Relaxed structures from a DFT study of Nb on Al's site in AlAs (F-43m)

They can include metastable forms and reference structures, such as a clean host or a free molecule. Learned potentials proposed many of the starting structures, and made any amorphous part.

A periodic cell (Al26As27Nb, charge +2), relaxed in r2SCAN:
54
Lattice="-8.5181 0 8.5181 0 8.5181 8.5181 -8.5181 8.5181 0" pbc="T T T"
Al -5.625 5.634 0.046
Al -2.87 2.876 0.062
Al -5.678 2.856 2.844
Al -2.848 5.682 2.848
Al -2.886 0.066 2.885
Al -0.056 2.879 2.871
Al -8.476 5.632 2.893
Al -5.641 8.478 2.876
As -4.257 4.264 4.26
As -7.103 7.108 4.271
As -9.931 9.942 4.277
Al -5.631 0.066 5.632
Al -0.046 5.635 5.626
Al -2.873 8.475 5.646
Al -8.461 2.874 5.651
Al -2.838 2.852 5.677
Al -11.344 5.69 5.693
Al -5.672 5.681 5.668
Al -8.516 8.52 5.696
Al -5.689 11.349 5.69
As -7.101 4.286 7.098
As -9.935 7.106 7.101
As -4.276 7.107 7.1
As -12.756 9.942 7.101
As -7.1 9.943 7.101
As -9.931 12.774 7.103
Al -5.645 2.879 8.455
Al -2.892 5.634 8.467
Al -8.518 5.698 8.518
Al -11.339 8.52 8.519
Al -5.696 8.52 8.518
Al -8.517 11.345 8.519
Nb -8.504 16.955 8.53
As -9.936 4.286 9.937
As -12.763 7.108 9.935
As -7.102 7.107 9.935
As -9.935 9.943 9.935
As -4.28 9.943 9.936
As -15.622 9.967 9.925
As -7.104 12.775 9.933
As -12.788 12.769 9.951
As -10.005 15.578 9.993
Al -5.693 5.691 11.342
Al -8.519 8.52 11.341
Al -11.348 11.349 11.347
As -9.935 7.107 12.763
As -7.103 9.942 12.758
As -12.775 9.964 12.78
As -15.6 12.769 12.766
As -9.956 12.765 12.791
As -12.777 15.604 12.777
As -9.916 9.944 15.647
As -12.764 12.766 15.602
As -15.556 15.579 15.553

A periodic cell (Al26As27Nb, atomic moments summing to 1.4 μB), relaxed in r2SCAN:
54
Lattice="-8.5181 0 8.5181 0 8.5181 8.5181 -8.5181 8.5181 0" pbc="T T T"
Al -2.848 2.855 0.008
Al -5.65 5.653 0.011
Al -5.677 2.841 2.842
Al -2.859 0.011 2.859
Al -0.005 2.857 2.851
Al -8.511 5.654 2.866
As -4.258 4.265 4.26
As -7.097 7.105 4.258
As -9.937 9.945 4.259
Al -5.658 0.011 5.659
Al -2.839 2.84 5.678
Al -8.515 2.855 5.669
Al -11.352 5.679 5.684
Al -5.678 5.684 5.677
Al -0.007 5.656 5.655
Al -8.518 8.521 5.677
Al -5.679 11.357 5.681
As -7.098 4.271 7.094
As -9.936 7.106 7.099
As -4.261 7.106 7.095
As -12.775 9.945 7.098
As -7.099 9.941 7.099
As -9.938 12.777 7.097
Al -5.668 2.857 8.509
Al -8.518 5.683 8.518
Al -2.866 5.655 8.507
Al -11.358 8.521 8.518
Al -5.677 8.521 8.519
Al -8.517 11.357 8.519
Nb -8.513 16.985 8.523
As -9.939 4.271 9.94
As -12.774 7.106 9.941
As -7.1 7.106 9.937
As -9.937 9.941 9.938
As -4.26 9.945 9.939
As -12.782 12.775 9.943
As -7.097 12.776 9.94
As -15.57 9.996 9.982
As -10.009 15.546 10.006
Al -11.356 5.684 11.36
Al -5.684 5.681 11.352
Al -14.179 8.526 11.374
Al -8.517 8.521 11.36
Al -11.357 11.356 11.356
As -9.939 7.107 12.778
As -7.098 9.945 12.777
As -12.777 9.953 12.778
As -15.61 12.775 12.774
As -9.945 12.774 12.782
As -12.777 15.61 12.777
Al -11.372 8.527 14.183
As -15.544 15.546 15.549
As -9.98 9.991 15.576
As -12.771 12.773 15.612

A periodic cell (Al26As27Nb, charge -2, atomic moments summing to 1.5 μB), relaxed in r2SCAN:
54
Lattice="-8.5181 0 8.5181 0 8.5181 8.5181 -8.5181 8.5181 0" pbc="T T T"
Al -5.682 8.519 2.842
As -7.094 7.088 4.248
As -9.929 9.939 4.247
As -4.257 4.254 4.261
Al -11.354 5.673 5.682
Al -5.682 5.677 5.687
Al -8.508 8.513 5.668
Al -2.844 8.5 5.668
Al -11.362 11.324 5.676
Al -8.497 14.183 5.706
As -7.095 4.26 7.098
As -9.935 7.111 7.103
As -4.243 7.084 7.102
As -12.795 9.935 7.106
As -7.085 9.938 7.093
As -9.942 12.752 7.092
Nb -8.581 0.168 8.458
Al -8.516 5.674 8.52
Al -11.37 8.513 8.529
Al -5.661 8.512 8.515
Al -8.513 11.348 8.523
Al -14.188 11.368 8.544
Al -11.325 14.182 8.539
Al -5.705 14.182 8.513
As -9.937 4.261 9.941
As -12.793 7.09 9.942
As -7.095 7.108 9.938
As -4.236 9.932 9.939
As -12.767 12.792 9.949
As -9.901 15.578 9.925
As -9.943 9.938 9.95
As -15.54 9.999 10.021
As -7.084 12.751 9.954
Al -8.524 14.182 11.339
Al -11.317 16.985 11.333
Al -11.351 5.677 11.352
Al -8.519 8.512 11.372
Al -5.667 11.317 11.367
Al -17.011 11.371 11.372
Al -11.362 11.356 11.378
Al -14.191 14.195 11.363
As -9.933 7.083 12.788
As -12.777 9.92 12.777
As -7.097 9.934 12.795
As -15.602 12.793 12.786
As -9.944 12.804 12.769
As -12.773 15.627 12.782
Al -14.177 11.357 14.191
Al -8.522 11.385 14.166
Al -14.229 16.984 14.231
As -10.088 10.083 15.456
As -12.785 12.803 15.614
As -15.637 15.579 15.65
Al -11.382 11.383 17.029

A periodic cell (Al26As27Nb, charge -2, atomic moments summing to 2 μB), relaxed in r2SCAN:
54
Lattice="-8.5181 0 8.5181 0 8.5181 8.5181 -8.5181 8.5181 0" pbc="T T T"
Al -5.67 2.832 2.838
Al -11.349 8.499 2.849
Al -8.514 5.665 2.855
As -4.257 4.274 4.261
As -7.093 7.1 4.261
As -9.935 9.951 4.256
Al -5.672 5.695 5.694
Al -0.002 5.668 5.667
Al -8.51 8.523 5.676
Al -11.362 11.352 5.685
As -7.096 4.268 7.094
As -9.939 7.112 7.099
As -4.236 7.106 7.104
As -12.801 9.95 7.098
As -7.088 9.949 7.103
As -9.942 12.782 7.093
Al -11.338 2.855 8.494
Al -8.516 5.68 8.518
Al -11.376 8.522 8.519
Al -5.653 8.525 8.519
Nb -0.031 8.475 8.497
Al -14.218 11.362 8.549
Al -8.517 11.368 8.519
Al -11.348 14.191 8.532
Al -5.683 14.19 8.508
As -9.936 4.271 9.942
As -12.797 7.105 9.937
As -7.091 7.114 9.937
As -9.943 9.947 9.934
As -4.231 9.953 9.941
As -12.784 12.773 9.937
As -7.091 12.782 9.946
As -15.583 9.985 9.992
As -9.98 15.523 10.02
Al -11.357 5.695 11.346
Al -14.218 8.536 11.351
Al -8.522 8.523 11.361
Al -17.013 11.364 11.351
Al -11.371 11.356 11.375
Al -14.194 14.182 11.357
As -9.937 7.102 12.773
As -12.775 9.925 12.778
As -7.098 9.951 12.784
As -15.614 12.774 12.772
As -9.939 12.774 12.781
As -12.776 15.618 12.78
Al -11.331 8.53 14.204
Al -14.176 11.358 14.183
Al -8.54 11.371 14.199
Al -11.354 14.179 14.2
Al -14.205 17.015 14.195
As -10.001 10.023 15.535
As -15.572 15.524 15.549
As -12.77 12.778 15.619

A periodic cell (Al26As27Nb, charge -1, atomic moments summing to 1.8 μB), relaxed in r2SCAN:
54
Lattice="-8.5181 0 8.5181 0 8.5181 8.5181 -8.5181 8.5181 0" pbc="T T T"
Al -8.519 5.678 2.854
Al -5.669 8.514 2.855
As -4.258 4.263 4.26
As -7.092 7.098 4.264
As -9.936 9.942 4.259
Al -11.353 5.672 5.684
Al -5.685 5.676 5.689
Al -8.511 8.519 5.677
Al -2.85 8.511 5.661
Al -11.356 11.355 5.682
As -7.099 4.249 7.099
As -9.936 7.108 7.103
As -4.256 7.096 7.094
As -12.782 9.941 7.099
As -7.096 9.948 7.1
As -9.939 12.788 7.093
Nb -8.538 0.043 8.501
Al -14.193 5.681 8.517
Al -8.518 5.672 8.518
Al -11.364 8.52 8.526
Al -5.671 8.518 8.513
Al -14.19 11.36 8.54
Al -8.516 11.37 8.52
Al -11.359 14.199 8.529
As -9.936 4.249 9.938
As -12.778 7.099 9.944
As -7.098 7.105 9.935
As -9.938 9.948 9.938
As -4.253 9.941 9.939
As -12.775 12.778 9.942
As -7.094 12.787 9.945
As -15.537 9.972 10.022
As -9.969 15.562 9.992
Al -11.351 5.676 11.348
Al -5.679 5.674 11.355
Al -8.523 8.518 11.361
Al -17.015 11.36 11.368
Al -11.363 11.355 11.373
Al -5.678 11.354 11.355
Al -11.358 17.022 11.363
As -9.941 7.095 12.773
As -12.776 9.931 12.778
As -7.097 9.941 12.777
As -15.609 12.777 12.777
As -9.941 12.782 12.78
As -12.775 15.614 12.779
Al -8.506 5.679 14.186
Al -14.181 11.355 14.191
Al -8.533 11.365 14.18
Al -14.195 17.023 14.192
As -10.04 10.006 15.507
As -12.777 12.784 15.617
As -15.572 15.565 15.577
Al -11.37 11.366 17.019

A periodic cell (Al26As27Nb, charge +1, atomic moments summing to 0.7 μB), relaxed in r2SCAN:
54
Lattice="-8.5181 0 8.5181 0 8.5181 8.5181 -8.5181 8.5181 0" pbc="T T T"
Al -2.855 2.866 0.045
Al -5.624 5.634 0.03
Al -5.678 2.845 2.845
Al -2.87 0.036 2.872
Al -0.033 2.869 2.862
Al -8.499 5.643 2.878
Al -2.845 5.692 2.853
Al -5.663 8.506 2.854
As -4.259 4.266 4.259
As -7.107 7.112 4.257
As -9.936 9.942 4.266
Al -5.648 0.035 5.648
Al -0.021 5.647 5.643
Al -2.84 2.845 5.674
Al -8.487 2.861 5.661
Al -11.347 5.679 5.69
Al -5.675 5.692 5.664
Al -8.52 8.521 5.687
Al -2.852 8.506 5.665
Al -5.682 11.352 5.688
As -7.097 4.287 7.085
As -9.936 7.103 7.1
As -4.27 7.112 7.095
As -12.767 9.943 7.095
As -7.1 9.941 7.1
As -9.937 12.776 7.097
Al -5.658 2.873 8.472
Al -2.891 5.64 8.485
Al -8.518 5.687 8.518
Al -11.349 8.521 8.515
Al -5.687 8.522 8.521
Al -8.518 11.353 8.518
Nb -8.507 16.956 8.528
As -9.941 4.287 9.949
As -12.768 7.111 9.938
As -7.1 7.104 9.936
As -9.936 9.941 9.935
As -4.27 9.942 9.943
As -15.607 10.009 9.932
As -12.79 12.766 9.944
As -7.099 12.774 9.938
As -10.019 15.546 9.992
Al -5.689 5.682 11.347
Al -8.516 8.522 11.349
Al -11.353 11.352 11.349
As -9.931 7.112 12.777
As -7.1 9.941 12.77
As -12.776 9.957 12.778
As -15.605 12.769 12.772
As -9.949 12.764 12.786
As -12.776 15.602 12.778
As -9.938 9.992 15.633
As -12.759 12.761 15.61
As -15.534 15.543 15.564

A periodic cell (Al63As64Nb, charge +2), relaxed in r2SCAN:
128
Lattice="-11.3574 0 11.3574 0 11.3574 11.3574 -11.3574 11.3574 0" pbc="T T T"
Al -5.678 5.675 0.02
Al -8.469 8.469 0.045
Al -2.882 2.882 0.051
Al -5.669 8.507 2.85
Al -2.89 0.047 2.889
Al -5.69 2.851 2.851
Al -0.049 2.884 2.883
Al -8.509 5.67 2.85
Al -2.851 5.691 2.851
Al -11.315 8.469 2.889
Al -8.475 11.31 2.883
As -4.261 4.263 4.26
As -7.098 7.1 4.26
As -9.941 9.94 4.276
As -12.775 12.775 4.278
Al -5.679 0.018 5.679
Al -8.508 2.851 5.668
Al -2.851 2.851 5.688
Al -11.339 5.675 5.68
Al -5.68 5.681 5.678
Al -0.019 5.675 5.678
Al -14.194 8.519 5.693
Al -8.509 8.507 5.689
Al -2.85 8.507 5.668
Al -5.679 11.335 5.679
Al -11.357 11.356 5.706
Al -8.521 14.192 5.689
As -7.098 4.263 7.097
As -9.94 7.103 7.102
As -4.261 7.1 7.097
As -12.779 9.937 7.105
As -7.105 9.937 7.103
As -15.614 12.778 7.101
As -9.937 12.78 7.105
As -12.779 15.613 7.103
Al -8.469 0.047 8.468
Al -11.309 2.882 8.476
Al -5.669 2.851 8.506
Al -14.193 5.686 8.523
Al -8.508 5.69 8.506
Al -2.85 5.67 8.507
Al -17.022 8.519 8.521
Al -11.355 8.523 8.523
Al -5.691 8.507 8.507
Al -0.045 8.469 8.468
Al -2.882 11.308 8.476
Al -14.193 11.361 8.522
Al -8.524 11.354 8.523
Al -11.362 14.192 8.522
Al -5.689 14.191 8.522
Al -8.52 17.02 8.52
As -9.941 4.28 9.94
As -12.78 7.105 9.935
As -7.103 7.102 9.939
As -15.611 9.937 9.936
As -9.94 9.94 9.939
As -4.279 9.94 9.94
As -18.436 12.775 9.939
As -12.777 12.777 9.938
As -7.106 12.78 9.935
As -15.612 15.613 9.935
As -9.937 15.611 9.936
As -12.775 18.439 9.94
Al -8.474 2.884 11.307
Al -5.68 5.675 11.338
Al -2.89 8.468 11.311
Al -11.358 5.707 11.357
Al -14.192 8.523 11.361
Al -8.524 8.522 11.354
Al -17.009 11.357 11.358
Al -11.358 11.358 11.357
Al -5.708 11.357 11.357
Al -14.193 14.192 11.353
Al -8.523 14.192 11.361
Al -11.358 17.009 11.357
Nb -11.353 22.679 11.363
As -12.775 4.28 12.775
As -15.613 7.103 12.776
As -9.936 7.105 12.779
As -18.438 9.94 12.775
As -12.776 9.94 12.775
As -7.106 9.937 12.779
As -21.292 12.793 12.778
As -15.611 12.78 12.779
As -9.94 12.777 12.776
As -4.28 12.775 12.775
As -18.452 15.619 12.786
As -12.78 15.611 12.779
As -7.104 15.613 12.779
As -15.626 18.446 12.788
As -9.942 18.439 12.775
As -12.815 21.27 12.808
Al -8.523 5.687 14.192
Al -11.361 8.523 14.192
Al -5.694 8.519 14.193
Al -14.193 11.354 14.192
Al -8.523 11.361 14.193
Al -17.026 14.191 14.194
Al -11.354 14.192 14.192
Al -14.196 17.02 14.195
As -12.776 7.102 15.613
As -15.612 9.938 15.611
As -9.937 9.937 15.61
As -18.453 12.785 15.62
As -12.78 12.78 15.61
As -7.102 12.777 15.614
As -21.287 15.619 15.621
As -15.619 15.615 15.62
As -9.937 15.613 15.612
As -12.79 18.446 15.625
As -18.456 18.452 15.616
As -15.625 21.283 15.625
Al -8.522 8.519 17.022
Al -11.359 11.357 17.008
Al -14.194 14.191 17.027
Al -17.037 17.035 17.036
As -12.775 9.94 18.437
As -9.941 12.775 18.436
As -21.284 18.446 18.447
As -18.448 21.283 18.447
As -15.619 12.784 18.454
As -18.453 15.615 18.454
As -12.786 15.617 18.453
As -15.617 18.451 18.456
As -12.774 12.782 21.301
As -15.62 15.617 21.288
As -18.448 18.446 21.284
As -21.262 21.27 21.26

A periodic cell (Al63As64Nb, atomic moments summing to 1.4 μB), relaxed in r2SCAN:
128
Lattice="-11.3574 0 11.3574 0 11.3574 11.3574 -11.3574 11.3574 0" pbc="T T T"
Al -2.852 2.854 0.001
Al -5.67 5.671 0.006
Al -5.678 2.84 2.839
Al -8.518 5.677 2.84
As -4.258 4.262 4.258
As -7.099 7.101 4.258
As -9.939 9.938 4.257
As -12.779 12.778 4.256
Al -5.679 0.007 5.678
Al -8.519 2.84 5.68
Al -2.839 2.84 5.677
Al -11.353 5.671 5.687
Al -5.678 5.68 5.679
Al -0.006 5.673 5.672
Al -8.518 8.521 5.678
Al -11.358 11.358 5.677
Al -5.678 11.357 5.68
As -7.099 4.262 7.099
As -9.936 7.102 7.097
As -4.259 7.102 7.099
As -12.778 9.939 7.096
As -7.099 9.941 7.097
As -15.616 12.781 7.098
As -9.938 12.779 7.096
As -12.779 15.617 7.098
Al -5.679 2.84 8.517
Al -11.358 2.854 8.506
Al -8.52 5.681 8.518
Al -2.84 5.677 8.517
Al -17.035 8.515 8.519
Al -11.358 8.518 8.517
Al -5.68 8.522 8.517
Al -14.197 11.358 8.517
Al -8.518 11.359 8.517
Al -2.857 11.359 8.501
Al -11.357 14.197 8.517
Al -8.517 17.036 8.518
As -9.937 4.262 9.937
As -12.778 7.1 9.937
As -7.099 7.102 9.934
As -15.618 9.939 9.937
As -9.938 9.939 9.937
As -4.259 9.938 9.938
As -18.457 12.779 9.936
As -12.777 12.778 9.937
As -7.096 12.779 9.937
As -15.617 15.617 9.935
As -9.938 15.619 9.937
As -12.779 18.458 9.936
Al -8.504 2.855 11.357
Al -11.357 5.68 11.357
Al -5.686 5.673 11.35
Al -14.197 8.518 11.357
Al -8.517 8.518 11.357
Al -2.865 8.493 11.36
Al -17.038 11.358 11.356
Al -11.357 11.357 11.357
Al -5.678 11.357 11.358
Al -14.197 14.197 11.357
Al -8.517 14.197 11.357
Al -11.358 17.037 11.357
Nb -11.357 22.707 11.358
As -12.778 4.262 12.778
As -15.617 7.102 12.78
As -9.937 7.1 12.777
As -18.457 9.938 12.776
As -12.778 9.939 12.778
As -7.098 9.939 12.778
As -21.25 12.821 12.822
As -15.619 12.779 12.777
As -9.938 12.779 12.777
As -4.258 12.778 12.778
As -18.449 15.624 12.779
As -12.777 15.619 12.777
As -7.098 15.617 12.779
As -15.636 18.436 12.776
As -9.937 18.457 12.778
As -12.827 21.241 12.826
Al -11.357 2.855 14.21
Al -14.196 5.681 14.196
Al -8.518 5.678 14.197
Al -17.035 8.521 14.198
Al -11.357 8.518 14.197
Al -5.68 8.515 14.196
Al -19.856 11.36 14.215
Al -14.197 11.359 14.197
Al -8.518 11.358 14.198
Al -2.859 11.355 14.216
Al -17.038 14.196 14.198
Al -11.358 14.197 14.198
Al -14.197 17.036 14.198
Al -11.361 19.85 14.222
As -12.78 7.102 15.617
As -15.616 9.941 15.617
As -9.937 9.939 15.618
As -18.446 12.778 15.627
As -12.778 12.779 15.619
As -7.099 12.782 15.616
As -21.293 15.624 15.624
As -15.617 15.617 15.615
As -9.937 15.617 15.617
As -12.776 18.436 15.635
As -18.456 18.456 15.615
As -15.63 21.292 15.631
Al -14.197 8.522 17.037
Al -8.518 8.515 17.035
Al -11.356 11.357 17.037
Al -19.873 14.197 17.035
Al -14.2 14.197 17.037
Al -17.036 17.035 17.036
Al -14.196 19.871 17.037
As -15.625 12.778 18.447
As -12.779 15.622 18.45
As -21.295 18.437 18.438
As -18.442 21.292 18.442
As -12.776 9.938 18.457
As -9.937 12.778 18.458
As -18.456 15.617 18.456
As -15.616 18.456 18.456
Al -17.034 14.197 19.873
Al -14.197 17.034 19.875
Al -22.711 19.851 19.851
Al -19.856 22.712 19.856
As -21.245 21.241 21.246
As -12.821 12.819 21.252
As -15.622 15.622 21.293
As -18.436 18.436 21.297
Al -19.85 19.85 22.712

A periodic cell (Al63As64Nb, charge -1, atomic moments summing to 1.7 μB), relaxed in r2SCAN:
128
Lattice="-11.3574 0 11.3574 0 11.3574 11.3574 -11.3574 11.3574 0" pbc="T T T"
Al -2.836 5.67 2.834
Al -11.361 8.522 2.85
Al -8.502 11.351 2.86
As -4.258 4.259 4.259
As -7.099 7.099 4.259
As -9.934 9.936 4.268
As -12.78 12.779 4.26
Al -5.679 5.677 5.679
Al -14.195 8.514 5.68
Al -8.52 8.518 5.684
Al -11.356 11.355 5.676
Al -14.194 14.196 5.68
Al -11.351 17.033 5.681
As -7.099 4.259 7.099
As -9.939 7.093 7.1
As -4.258 7.098 7.099
As -12.777 9.94 7.099
As -7.095 9.937 7.097
As -15.619 12.778 7.097
As -9.939 12.779 7.099
As -12.777 15.62 7.099
Al -8.523 5.671 8.523
Al -17.036 8.514 8.521
Al -11.358 8.516 8.517
Al -5.679 8.518 8.522
Al -14.201 11.355 8.516
Al -8.515 11.357 8.515
Al -2.865 11.351 8.488
Al -17.038 14.196 8.522
Al -11.355 14.201 8.518
Al -14.191 17.04 8.525
Al -8.516 17.036 8.52
As -9.938 4.247 9.936
As -12.776 7.097 9.941
As -7.098 7.093 9.939
As -15.618 9.94 9.94
As -9.938 9.939 9.937
As -4.261 9.937 9.934
As -18.459 12.779 9.935
As -12.779 12.779 9.937
As -7.098 12.778 9.939
As -15.617 15.62 9.937
As -9.941 15.621 9.941
As -12.777 18.47 9.937
Nb -11.381 0.049 11.337
Al -11.358 5.664 11.357
Al -19.873 8.525 11.353
Al -14.2 8.516 11.358
Al -8.516 8.515 11.357
Al -2.844 8.525 11.371
Al -17.043 11.356 11.36
Al -11.358 11.358 11.358
Al -5.672 11.356 11.356
Al -19.866 14.201 11.376
Al -14.198 14.201 11.36
Al -8.517 14.201 11.357
Al -17.034 17.033 11.365
Al -11.357 17.049 11.358
As -12.778 4.247 12.779
As -15.617 7.094 12.776
As -9.94 7.096 12.774
As -18.453 9.938 12.781
As -12.778 9.939 12.778
As -7.097 9.939 12.775
As -15.618 12.778 12.775
As -9.937 12.778 12.778
As -4.257 12.779 12.78
As -18.446 15.625 12.781
As -12.775 15.621 12.774
As -7.097 15.62 12.778
As -15.622 18.448 12.777
As -9.938 18.467 12.779
As -12.811 21.257 12.83
As -21.223 12.808 12.856
Al -17.035 8.519 14.193
Al -11.357 8.515 14.198
Al -5.678 8.516 14.195
Al -14.201 11.357 14.199
Al -8.515 11.355 14.199
Al -22.698 14.202 14.212
Al -17.037 14.195 14.204
Al -11.359 14.201 14.197
Al -5.677 14.196 14.193
Al -19.875 17.034 14.197
Al -14.196 17.035 14.199
Al -8.524 17.039 14.191
Al -14.207 22.7 14.209
As -12.776 7.093 15.616
As -15.62 9.937 15.619
As -9.939 9.939 15.616
As -18.441 12.776 15.632
As -12.777 12.779 15.616
As -7.096 12.778 15.618
As -21.291 15.627 15.627
As -15.616 15.619 15.616
As -9.938 15.621 15.617
As -12.777 18.448 15.624
As -18.456 18.456 15.616
As -15.628 21.291 15.627
Al -14.195 8.518 17.033
Al -8.519 8.516 17.037
Al -17.038 11.365 17.034
Al -11.359 11.356 17.039
Al -19.869 14.195 17.036
Al -14.202 14.197 17.037
Al -8.521 14.196 17.035
Al -17.035 17.033 17.037
Al -11.365 17.036 17.033
Al -17.035 22.708 17.037
As -12.781 9.936 18.449
As -15.637 12.778 18.436
As -12.782 15.632 18.442
As -21.295 18.446 18.449
As -18.445 21.291 18.446
As -9.936 12.779 18.453
As -18.457 15.62 18.457
As -15.617 18.457 18.457
Al -11.369 14.212 19.849
Al -11.346 8.523 19.865
Al -17.036 14.196 19.87
Al -14.199 17.035 19.874
Al -19.868 22.7 19.863
As -12.877 12.845 21.188
As -15.631 15.631 21.291
As -18.451 18.45 21.298
As -21.252 21.259 21.254
Al -14.219 14.21 22.701
Al -17.04 17.036 22.708

A periodic cell (Al63As64Nb, charge +1, atomic moments summing to 0.7 μB), relaxed in r2SCAN:
128
Lattice="-11.3574 0 11.3574 0 11.3574 11.3574 -11.3574 11.3574 0" pbc="T T T"
Al -2.873 2.876 0.032
Al -5.676 5.675 0.016
Al -8.473 8.473 0.026
Al -8.511 5.672 2.848
Al -5.673 8.516 2.847
Al -2.866 0.023 2.866
Al -5.684 2.842 2.85
Al -0.026 2.874 2.87
Al -2.846 5.691 2.851
Al -11.336 8.48 2.875
Al -8.5 11.338 2.856
As -4.26 4.263 4.261
As -7.098 7.102 4.26
As -9.942 9.943 4.263
As -12.775 12.775 4.266
Al -5.678 0.006 5.679
Al -8.512 2.842 5.677
Al -2.846 2.842 5.681
Al -11.346 5.675 5.678
Al -5.679 5.682 5.679
Al -0.011 5.676 5.68
Al -14.194 8.515 5.686
Al -8.515 8.517 5.68
Al -2.843 8.517 5.677
Al -5.678 11.347 5.679
Al -11.358 11.358 5.692
Al -8.521 14.195 5.682
As -7.098 4.263 7.096
As -9.94 7.106 7.096
As -4.26 7.102 7.097
As -12.778 9.938 7.1
As -7.103 9.941 7.099
As -15.615 12.777 7.097
As -9.938 12.78 7.1
As -12.781 15.613 7.098
Al -8.491 0.023 8.493
Al -5.674 2.843 8.508
Al -11.332 2.871 8.489
Al -14.194 5.682 8.522
Al -8.512 5.691 8.507
Al -2.847 5.672 8.509
Al -17.026 8.514 8.522
Al -11.356 8.521 8.52
Al -5.685 8.517 8.51
Al -0.022 8.481 8.484
Al -2.856 11.337 8.502
Al -14.195 11.36 8.519
Al -8.521 11.357 8.52
Al -11.36 14.195 8.519
Al -5.681 14.195 8.524
Al -8.516 17.022 8.52
As -9.936 4.278 9.932
As -12.778 7.103 9.937
As -7.101 7.105 9.936
As -15.613 9.938 9.937
As -9.939 9.941 9.938
As -4.27 9.942 9.937
As -18.445 12.777 9.936
As -12.777 12.778 9.937
As -7.102 12.78 9.937
As -15.616 15.613 9.933
As -9.937 15.613 9.938
As -12.779 18.443 9.936
Al -8.483 2.879 11.325
Al -5.68 5.677 11.342
Al -2.884 8.476 11.331
Al -11.357 5.693 11.358
Al -14.194 8.521 11.359
Al -8.521 8.521 11.355
Al -17.022 11.358 11.357
Al -11.358 11.359 11.357
Al -5.693 11.358 11.358
Al -14.196 14.195 11.354
Al -8.52 14.195 11.361
Al -11.358 17.022 11.357
Nb -11.354 22.685 11.361
As -12.779 4.278 12.782
As -15.614 7.105 12.779
As -9.937 7.103 12.778
As -18.446 9.942 12.777
As -12.776 9.941 12.777
As -7.102 9.938 12.778
As -21.277 12.838 12.782
As -15.613 12.78 12.777
As -9.938 12.777 12.777
As -4.271 12.776 12.779
As -18.447 15.628 12.779
As -12.778 15.613 12.777
As -7.099 15.612 12.782
As -15.631 18.439 12.783
As -9.936 18.443 12.779
As -12.824 21.234 12.806
Al -8.52 5.684 14.193
Al -11.359 8.522 14.195
Al -5.688 8.515 14.193
Al -14.194 11.357 14.194
Al -8.52 11.359 14.196
Al -17.032 14.196 14.191
Al -11.355 14.195 14.195
Al -14.199 17.023 14.195
As -12.775 7.105 15.619
As -15.612 9.941 15.615
As -9.937 9.938 15.615
As -18.456 12.782 15.615
As -12.778 12.78 15.614
As -7.1 12.775 15.619
As -21.291 15.626 15.624
As -15.619 15.612 15.619
As -9.935 15.612 15.617
As -12.786 18.441 15.625
As -18.457 18.453 15.618
As -15.621 21.285 15.62
Al -8.521 8.516 17.029
Al -11.357 11.358 17.023
Al -14.194 14.194 17.034
Al -17.036 17.034 17.036
As -9.94 12.775 18.449
As -21.287 18.442 18.449
As -12.774 9.943 18.451
As -15.616 12.781 18.458
As -18.452 15.612 18.453
As -12.781 15.624 18.45
As -15.615 18.452 18.455
As -18.451 21.285 18.453
As -12.792 12.831 21.295
As -15.624 15.626 21.295
As -18.44 18.438 21.289
As -21.248 21.233 21.267

A periodic cell (Al26As27Nb, charge +2), relaxed in HSE06:
54
Lattice="-8.5181 0 8.5181 0 8.5181 8.5181 -8.5181 8.5181 0" pbc="T T T"
Al -5.628 5.636 0.05
Al -2.866 2.872 0.061
Al -5.678 2.855 2.843
Al -2.847 5.681 2.848
Al -2.888 0.072 2.887
Al -0.057 2.876 2.869
Al -8.474 5.636 2.889
Al -5.648 8.483 2.87
As -4.258 4.264 4.259
As -7.101 7.11 4.269
As -9.931 9.942 4.28
Al -5.63 0.072 5.63
Al -0.049 5.636 5.628
Al -8.463 2.87 5.654
Al -2.839 2.853 5.676
Al -11.342 5.69 5.694
Al -5.672 5.68 5.668
Al -8.516 8.518 5.697
Al -2.866 8.48 5.653
Al -5.69 11.346 5.692
As -7.101 4.287 7.099
As -9.935 7.107 7.101
As -4.275 7.11 7.098
As -12.753 9.942 7.103
As -7.101 9.941 7.101
As -9.929 12.771 7.104
Al -5.646 2.877 8.456
Al -2.891 5.635 8.463
Al -8.518 5.7 8.518
Al -11.339 8.518 8.52
Al -5.697 8.519 8.517
Al -8.517 11.342 8.519
Nb -8.502 16.94 8.533
As -9.935 4.287 9.936
As -12.764 7.11 9.936
As -7.101 7.107 9.935
As -9.935 9.941 9.935
As -4.283 9.943 9.933
As -15.637 9.96 9.91
As -7.107 12.773 9.931
As -12.786 12.77 9.953
As -10.004 15.588 9.988
Al -5.693 5.691 11.342
Al -8.519 8.519 11.339
Al -11.345 11.346 11.346
As -9.936 7.11 12.764
As -7.105 9.943 12.756
As -12.774 9.962 12.78
As -15.6 12.77 12.768
As -9.954 12.767 12.79
As -12.776 15.603 12.777
As -12.765 12.768 15.602
As -15.56 15.589 15.555
As -9.9 9.934 15.662
